Relaxed structures: TiPd2Te4Se2

In TiPd2Te4Se2, one Te atom in 16 (site 1 of 4) was replaced by P or Cl. All runs used one cell of 36 atoms, in which the atoms and the lattice relaxed.

P substituting for Te (site 1 of 4) in TiPd2Te4Se2 (P3m1), 1 in 16, relaxed in PBE+D3(BJ) (VASP):
{"group": "P3m1", "cell": {"a": 7.695, "c": 15.978}, "sites": [["P", "1a", 0, 0, 0.2432], ["Pd", "1c", "2/3", "1/3", 0.6832], ["Pd", "1c", "2/3", "1/3", 0.9956], ["Pd", "3d", 0.1665, 0.333, 0.9935], ["Pd", "3d", 0.1668, 0.3336, 0.6852], ["Se", "1b", "1/3", "2/3", 0.0719], ["Se", "1b", "1/3", "2/3", 0.7659], ["Se", "3d", 0.3298, 0.1649, 0.0743], ["Se", "3d", 0.3346, 0.1673, 0.765], ["Te", "1a", 0, 0, 0.5958], ["Te", "1a", 0, 0, 0.9049], ["Te", "1b", "1/3", "2/3", 0.4214], ["Te", "3d", 0.0013, 0.5006, 0.225], ["Te", "3d", 0.0029, 0.5015, 0.5942], ["Te", "3d", 0.336, 0.168, 0.4319], ["Te", "3d", 0.5009, 0.0017, 0.9052], ["Ti", "1c", "2/3", "1/3", 0.3258], ["Ti", "3d", 0.153, 0.306, 0.3232]]}

Cl substituting for Te (site 1 of 4) in TiPd2Te4Se2 (P3m1), 1 in 16, relaxed in PBE+D3(BJ) (VASP):
{"group": "P3m1", "cell": {"a": 7.666, "c": 16.233}, "sites": [["Cl", "1a", 0, 0, 0.2452], ["Pd", "1c", "2/3", "1/3", 0.6858], ["Pd", "1c", "2/3", "1/3", 0.9941], ["Pd", "3d", 0.1665, 0.333, 0.6866], ["Pd", "3d", 0.1666, 0.3333, 0.9919], ["Se", "1b", "1/3", "2/3", 0.0702], ["Se", "1b", "1/3", "2/3", 0.7673], ["Se", "3d", 0.3302, 0.1651, 0.0714], ["Se", "3d", 0.3339, 0.1669, 0.7663], ["Te", "1a", 0, 0, 0.5966], ["Te", "1a", 0, 0, 0.9037], ["Te", "1b", "1/3", "2/3", 0.4268], ["Te", "3d", 0.0014, 0.5007, 0.2226], ["Te", "3d", 0.0016, 0.5008, 0.597], ["Te", "3d", 0.3341, 0.1671, 0.4295], ["Te", "3d", 0.5007, 0.0014, 0.904], ["Ti", "1c", "2/3", "1/3", 0.3253], ["Ti", "3d", 0.1658, 0.3317, 0.3258]]}
